Relaxed structures: Zr4InSiC2

One point defect at a time was put into Zr4InSiC2: In vacancy; Si-on-In antisite; Zr-on-In antisite. The perfect cell has 32 atoms. Its lattice was held, and the atoms relaxed.

Zr4InSiC2 (P-6m2), relaxed in r2SCAN+D3(BJ)-ATM:
{"group": "P-6m2", "cell": {"a": 3.336, "c": 14.237}, "sites": [["C", "2i", "2/3", "1/3", 0.2622], ["In", "1a", 0, 0, 0], ["Si", "1d", "1/3", "2/3", 0.5], ["Zr", "2g", 0, 0, 0.3529], ["Zr", "2h", "1/3", "2/3", 0.1757]]}

A neutral In vacancy in Zr4InSiC2 (P-6m2), 32-atom cell, relaxed in r2SCAN:
{"group": "P-6m2", "cell": {"a": 6.693, "c": 14.28}, "sites": [["C", "2h", "1/3", "2/3", 0.2606], ["C", "6n", 0.334, 0.167, 0.2609], ["In", "3j", 0.5005, 0.0011, 0], ["Si", "1f", "2/3", "1/3", 0.5], ["Si", "3k", 0.1638, 0.3275, 0.5], ["Zr", "2g", 0, 0, 0.3509], ["Zr", "2i", "2/3", "1/3", 0.1751], ["Zr", "6n", 0.1673, 0.3347, 0.1751], ["Zr", "6n", 0.5004, 0.0008, 0.3519]]}

A neutral In vacancy in Zr4InSiC2 (P-6m2), 32-atom cell, relaxed in PBEsol:
{"group": "P-6m2", "cell": {"a": 6.62, "c": 14.204}, "sites": [["C", "2g", 0, 0, 0.2604], ["C", "6n", 0, 0.5, 0.2607], ["In", "3j", 0.1682, 0.3364, 0], ["Si", "1d", "1/3", "2/3", 0.5], ["Si", "3k", 0.3376, 0.1688, 0.5], ["Zr", "2h", "1/3", "2/3", 0.1747], ["Zr", "2i", "2/3", "1/3", 0.351], ["Zr", "6n", 0.1669, 0.3338, 0.3515], ["Zr", "6n", 0.3324, 0.1662, 0.1746]]}

A neutral In vacancy in Zr4InSiC2 (P-6m2), 32-atom cell, relaxed in r2SCAN+D3(BJ)-ATM:
{"group": "P-6m2", "cell": {"a": 6.672, "c": 14.237}, "sites": [["C", "2h", "1/3", "2/3", 0.2604], ["C", "6n", 0.3339, 0.167, 0.2608], ["In", "3j", 0.5007, 0.0014, 0], ["Si", "1f", "2/3", "1/3", 0.5], ["Si", "3k", 0.164, 0.3281, 0.5], ["Zr", "2g", 0, 0, 0.3511], ["Zr", "2i", "2/3", "1/3", 0.1747], ["Zr", "6n", 0.1672, 0.3343, 0.1746], ["Zr", "6n", 0.5003, 0.0006, 0.352]]}

A neutral Si-on-In antisite in Zr4InSiC2 (P-6m2), 32-atom cell, relaxed in r2SCAN:
{"group": "P-6m2", "cell": {"a": 6.693, "c": 14.28}, "sites": [["C", "2h", "1/3", "2/3", 0.2586], ["C", "6n", 0.3319, 0.1659, 0.2602], ["In", "3j", 0.5031, 0.0063, 0], ["Si", "1a", 0, 0, 0], ["Si", "1f", "2/3", "1/3", 0.5], ["Si", "3k", 0.1688, 0.3377, 0.5], ["Zr", "2g", 0, 0, 0.3515], ["Zr", "2i", "2/3", "1/3", 0.1754], ["Zr", "6n", 0.0011, 0.5006, 0.3504], ["Zr", "6n", 0.1653, 0.3307, 0.1714]]}

A neutral Si-on-In antisite in Zr4InSiC2 (P-6m2), 32-atom cell, relaxed in PBEsol:
{"group": "P-6m2", "cell": {"a": 6.62, "c": 14.204}, "sites": [["C", "2g", 0, 0, 0.2582], ["C", "6n", 0.5007, 0.0014, 0.2599], ["In", "3j", 0.1694, 0.3387, 0], ["Si", "1d", "1/3", "2/3", 0.5], ["Si", "1e", "2/3", "1/3", 0], ["Si", "3k", 0.3291, 0.1645, 0.5], ["Zr", "2h", "1/3", "2/3", 0.1749], ["Zr", "2i", "2/3", "1/3", 0.3513], ["Zr", "6n", 0.1661, 0.3322, 0.3501], ["Zr", "6n", 0.3361, 0.1681, 0.1711]]}

A neutral Si-on-In antisite in Zr4InSiC2 (P-6m2), 32-atom cell, relaxed in r2SCAN+D3(BJ)-ATM:
{"group": "P-6m2", "cell": {"a": 6.672, "c": 14.237}, "sites": [["C", "2h", "1/3", "2/3", 0.2585], ["C", "6n", 0.3318, 0.1659, 0.2602], ["In", "3j", 0.5032, 0.0063, 0], ["Si", "1a", 0, 0, 0], ["Si", "1f", "2/3", "1/3", 0.5], ["Si", "3k", 0.1688, 0.3376, 0.5], ["Zr", "2g", 0, 0, 0.3517], ["Zr", "2i", "2/3", "1/3", 0.1751], ["Zr", "6n", 0.0011, 0.5006, 0.3506], ["Zr", "6n", 0.1653, 0.3306, 0.171]]}

A neutral Zr-on-In antisite in Zr4InSiC2 (P-6m2), 32-atom cell, relaxed in r2SCAN:
{"group": "P-6m2", "cell": {"a": 6.693, "c": 14.28}, "sites": [["C", "2g", 0, 0, 0.2639], ["C", "6n", 0.5003, 0.0006, 0.2648], ["In", "3j", 0.1623, 0.3246, 0], ["Si", "1d", "1/3", "2/3", 0.5], ["Si", "3k", 0.3236, 0.1618, 0.5], ["Zr", "1e", "2/3", "1/3", 0], ["Zr", "2h", "1/3", "2/3", 0.1737], ["Zr", "2i", "2/3", "1/3", 0.3558], ["Zr", "6n", 0.1672, 0.3344, 0.3533], ["Zr", "6n", 0.3345, 0.1672, 0.1771]]}

A neutral Zr-on-In antisite in Zr4InSiC2 (P-6m2), 32-atom cell, relaxed in PBEsol:
{"group": "P-6m2", "cell": {"a": 6.62, "c": 14.204}, "sites": [["C", "2h", "1/3", "2/3", 0.263], ["C", "6n", 0.3329, 0.1665, 0.2637], ["In", "3j", 0.0078, 0.5039, 0], ["Si", "1f", "2/3", "1/3", 0.5], ["Si", "3k", 0.1704, 0.3408, 0.5], ["Zr", "1a", 0, 0, 0], ["Zr", "2g", 0, 0, 0.3547], ["Zr", "2i", "2/3", "1/3", 0.1734], ["Zr", "6n", 0.1664, 0.3327, 0.1761], ["Zr", "6n", 0.5004, 0.0008, 0.3528]]}

A neutral Zr-on-In antisite in Zr4InSiC2 (P-6m2), 32-atom cell, relaxed in r2SCAN+D3(BJ)-ATM:
{"group": "P-6m2", "cell": {"a": 6.672, "c": 14.237}, "sites": [["C", "2h", "1/3", "2/3", 0.2638], ["C", "6n", 0.3328, 0.1664, 0.2647], ["In", "3j", 0.0089, 0.5044, 0], ["Si", "1f", "2/3", "1/3", 0.5], ["Si", "3k", 0.1714, 0.3427, 0.5], ["Zr", "1a", 0, 0, 0], ["Zr", "2g", 0, 0, 0.3559], ["Zr", "2i", "2/3", "1/3", 0.1733], ["Zr", "6n", 0.1661, 0.3322, 0.1767], ["Zr", "6n", 0.5005, 0.0011, 0.3534]]}
